Relaxed structures: MnPd

In MnPd, every Pd atom was replaced by Zn, Pt or Hg. Each began in the structure of MnPd, and the atoms and the lattice relaxed within its symmetry.

MnZn (Pm-3m), spin-polarized, not the ground state, relaxed in PBE (GPAW):
{"group": "Pm-3m", "cell": {"a": 2.987}, "sites": [["Mn", "1a", 0, 0, 0], ["Zn", "1b", 0.5, 0.5, 0.5]]}

MnZn (Pm-3m), spin-polarized, not the ground state, relaxed in r2SCAN (our DFT code) (doubtful):
{"group": "Pm-3m", "cell": {"a": 3.056}, "sites": [["Mn", "1a", 0, 0, 0], ["Zn", "1b", 0.5, 0.5, 0.5]]}

MnPt (Pm-3m), spin-polarized, not the ground state, unstable to distortion according to a learned potential, relaxed in PBE (GPAW):
{"group": "Pm-3m", "cell": {"a": 3.125}, "sites": [["Mn", "1a", 0, 0, 0], ["Pt", "1b", 0.5, 0.5, 0.5]]}

MnHg (Pm-3m), spin-polarized, not the ground state, relaxed in PBE (GPAW):
{"group": "Pm-3m", "cell": {"a": 3.325}, "sites": [["Hg", "1b", 0.5, 0.5, 0.5], ["Mn", "1a", 0, 0, 0]]}

MnHg (Pm-3m), spin-polarized, not the ground state, relaxed in PBEsol (VASP):
{"group": "Pm-3m", "cell": {"a": 3.245}, "sites": [["Hg", "1b", 0.5, 0.5, 0.5], ["Mn", "1a", 0, 0, 0]]}

MnHg (Pm-3m), spin-polarized, not the ground state, relaxed in r2SCAN (our DFT code):
{"group": "Pm-3m", "cell": {"a": 3.33}, "sites": [["Hg", "1b", 0.5, 0.5, 0.5], ["Mn", "1a", 0, 0, 0]]}

MnHg (Pm-3m), held on the lattice of MnPd, spin-polarized, relaxed in PBE (GPAW):
{"group": "Pm-3m", "cell": {"a": 3.123}, "sites": [["Hg", "1b", 0.5, 0.5, 0.5], ["Mn", "1a", 0, 0, 0]]}

MnHg (Pm-3m), held on the lattice of MnPd, spin-polarized, relaxed in PBEsol (VASP):
{"group": "Pm-3m", "cell": {"a": 3.07}, "sites": [["Hg", "1b", 0.5, 0.5, 0.5], ["Mn", "1a", 0, 0, 0]]}

MnHg (Pm-3m), held on the lattice of MnPd, spin-polarized, relaxed in r2SCAN (our DFT code):
{"group": "Pm-3m", "cell": {"a": 3.11}, "sites": [["Hg", "1b", 0.5, 0.5, 0.5], ["Mn", "1a", 0, 0, 0]]}
